Relaxed structures: Cd2SSe

In Cd2SSe, every Cd atom was replaced by Zn or Hg. Each began in the structure of Cd2SSe, and the atoms and the lattice relaxed within its symmetry.

Cd2SSe (R3m), relaxed in PBEsol (VASP):
{"group": "R3m", "cell": {"a": 4.212, "c": 20.675}, "sites": [["Cd", "3a", 0, 0, 0.5035], ["Cd", "3a", 0, 0, 0.9963], ["S", "3a", 0, 0, 0.8742], ["Se", "3a", 0, 0, 0.3759]]}

Cd2SSe (R3m), relaxed in PBE+D3(BJ) (GPAW):
{"group": "R3m", "cell": {"a": 4.221, "c": 20.721}, "sites": [["Cd", "3a", 0, 0, 0.0037], ["Cd", "3a", 0, 0, 0.4965], ["S", "3a", 0, 0, 0.1258], ["Se", "3a", 0, 0, 0.624]]}

Zn2SSe (R3m), relaxed in PBE+D3(BJ) (GPAW):
{"group": "R3m", "cell": {"a": 3.899, "c": 19.125}, "sites": [["S", "3a", 0, 0, 0.8745], ["Se", "3a", 0, 0, 0.3757], ["Zn", "3a", 0, 0, 0.5037], ["Zn", "3a", 0, 0, 0.9961]]}

Hg2SSe (R3m), relaxed in PBE+D3(BJ) (GPAW):
{"group": "R3m", "cell": {"a": 4.279, "c": 21.021}, "sites": [["Hg", "3a", 0, 0, 0.0038], ["Hg", "3a", 0, 0, 0.4966], ["S", "3a", 0, 0, 0.1257], ["Se", "3a", 0, 0, 0.6239]]}

Hg2SSe (R3m), held on the lattice of Cd2SSe, relaxed in PBEsol (VASP):
{"group": "R3m", "cell": {"a": 4.212, "c": 20.675}, "sites": [["Hg", "3a", 0, 0, 0.004], ["Hg", "3a", 0, 0, 0.4963], ["S", "3a", 0, 0, 0.1258], ["Se", "3a", 0, 0, 0.6239]]}

Hg2SSe (R3m), held on the lattice of Cd2SSe, relaxed in PBE+D3(BJ) (GPAW):
{"group": "R3m", "cell": {"a": 4.221, "c": 20.721}, "sites": [["Hg", "3a", 0, 0, 0.5037], ["Hg", "3a", 0, 0, 0.996], ["S", "3a", 0, 0, 0.874], ["Se", "3a", 0, 0, 0.3763]]}

Hg2SSe (R3m), held on the lattice of Cd2SSe, relaxed in LDA (SIESTA):
{"group": "R3m", "cell": {"a": 4.17, "c": 20.472}, "sites": [["Hg", "3a", 0, 0, 0.0048], ["Hg", "3a", 0, 0, 0.4955], ["S", "3a", 0, 0, 0.1263], ["Se", "3a", 0, 0, 0.6234]]}
